Crystal record: CuGaAl (Fmmm)

CuGaAl was derived from CuInAl (Fmmm; itself made from Al2Cu by substitution) by replacing In by Ga.

We optimised the atoms and lattice with plane-wave PBEsol in VASP, keeping the symmetry. For comparison we relaxed it with the machine-learned potential PET-MAD-S 1.6 and PBE (GPAW).

Computing times, on virtual CPUs of a shared server
Method | k-points | One run
PBEsol (VASP) | 10×10×10 | not given
PBE (GPAW) | 10×10×10 | 3.6 min on 6 CPUs
r2SCAN+rVV10 (VASP) | 10×10×10 | not given
PET-MAD-S 1.6 | n/a | under 1 s on 1 CPU
One run is the wall time to compute the 6-atom cell from scratch, at fixed geometry with those k-points, plus any analysis of its bands, orbitals and charges, which differs between methods.

The density of states is a broadened average over interpolated bands, and can be 20% or more from the value at the Fermi level itself.

Property | Method and value
Formation energy (eV/atom) | PBEsol gives −0.124, PET-MAD-S 1.6 gives −0.076, PBE gives −0.109
Volume per atom (Å³) | PBEsol gives 14.67, PET-MAD-S 1.6 gives 14.69, PBE gives 15.39
Bulk modulus (GPa) | PET-MAD-S 1.6 gives 106
Density of states at E_F (states/eV per atom) | PBEsol gives 0.34, PBE gives 0.35
Highest phonon at Γ (cm⁻¹) | PET-MAD-S 1.6 gives 312

It has no band gap in PBEsol.

At 0 K, local-orbital LDA in the program CP2K finds no imaginary vibration at the zone centre.

The crystal is orthorhombic (Fmmm). Its primitive cell in POSCAR format:
CuGaAl
1.0
0 4.2436 4.2594
2.434 0 4.2594
2.434 4.2436 0
Al Cu Ga
2 2 2
Direct
0.1602 0.8398 0.1602
0.8398 0.1602 0.8398
0.25 0.25 0.25
0.75 0.75 0.75
0.345 0.345 0.655
0.655 0.655 0.345